Relaxed structures: ScTaO4

In ScTaO4, every Sc atom was replaced by Al or V. Each began in the structure of ScTaO4, and the atoms and the lattice relaxed within its symmetry.

ScTaO4 (Cmc21), unstable to distortion according to a learned potential, relaxed in PBE:
{"group": "Cmc2_1", "cell": {"a": 3.743, "b": 15.918, "c": 5.259}, "sites": [["O", "4a", 0, 0.1074, 0.819], ["O", "4a", 0, 0.292, 0.4416], ["O", "4a", 0, 0.33, 0.9403], ["O", "4a", 0, 0.4934, 0.5187], ["Sc", "4a", 0, 0.2126, 0.1261], ["Ta", "4a", 0, 0.4122, 0.2209]]}
